Tetragonal Li2Ca4PNSe2 from first principles

This crystal was modelled from LiCa2NSe (P4/mmm) by replacing 50% of the N by P in an ordered pattern.

We optimised the atoms and lattice with plane-wave r2SCAN in our DFT code, keeping the symmetry. We then ran the hybrid HSE06 (VASP) on the result. For comparison we relaxed it with PBEsol (our DFT code).

Computing times, on virtual CPUs of a shared AMD EPYC server
Method | k-points | One run
r2SCAN (our DFT code) | 6×6×6 | 71 s on 1 CPU
PBEsol (our DFT code) | 6×6×6 | 28 s on 1 CPU
SCAN+rVV10 (VASP) | 6×6×6 | not given
r2SCAN+D3(BJ)-ATM (our DFT code) | 6×6×6 | 32 s on 1 CPU
HSE06 (VASP) | 3×3×3 | not given
DD-RSH-CAM (VASP) | 3×3×3 | not given
RPA@r2SCAN (VASP) | n/a | not given
One run is the wall time to compute the 10-atom cell from scratch, at fixed geometry with those k-points, plus any analysis of its bands, orbitals and charges, which differs between methods. One run of DD-RSH-CAM (VASP) leaves out the run for its permittivity. The RPA's time for a cell covers about twenty starts of its program, on the primitive cell and several k-meshes, which count as one run.

A machine-learned potential finds that this structure, once disturbed, distorts and gains at least 32 meV per atom. The formation energy's elemental references include orthorhombic P.

The crystal is tetragonal (I4/mmm). Its primitive cell in JSON:
{"lattice_angstrom": [[5.1049, 0.0, 4.185], [0.0, 5.1049, 4.185], [-5.1049, 0.0, 4.185]], "species": ["Li", "Li", "P", "N", "Ca", "Ca", "Ca", "Ca", "Se", "Se"], "fractional": [[0.9775, 0.0, 0.9775], [0.5225, 0.0, 0.5225], [0.25, 0.0, 0.25], [0.75, 0.0, 0.75], [0.9844, 0.5311, 0.9844], [0.5156, 0.4689, 0.5156], [0.5156, 0.0, 0.9844], [0.9844, 0.0, 0.5156], [0.0, 0.5, 0.5], [0.5, 0.5, 0.0]]}

Property | r2SCAN | HSE06 | PBEsol
Band gap (eV) | 1.65 | 2.08 | 1.14
Formation energy (eV/atom) | −1.369 | n/a | −1.210
Volume per atom (Å³) | 21.81 | n/a | 21.26
Mean static permittivity | 43.0 | n/a | n/a

In r2SCAN the gap is direct in this ordered cell; the valence edge is mainly P p and N p.

At 0 K, r2SCAN finds it unstable, with imaginary vibration at the zone centre (down to 67i cm⁻¹). The RPA's numerical error is about 5 meV per atom in a crystal with a clear gap and 15 in one without, or at times three times that, so it doesn't resolve smaller differences. In RPA@r2SCAN (VASP), at the r2SCAN geometry, this crystal's formation energy from the elements is −1.316 eV/atom.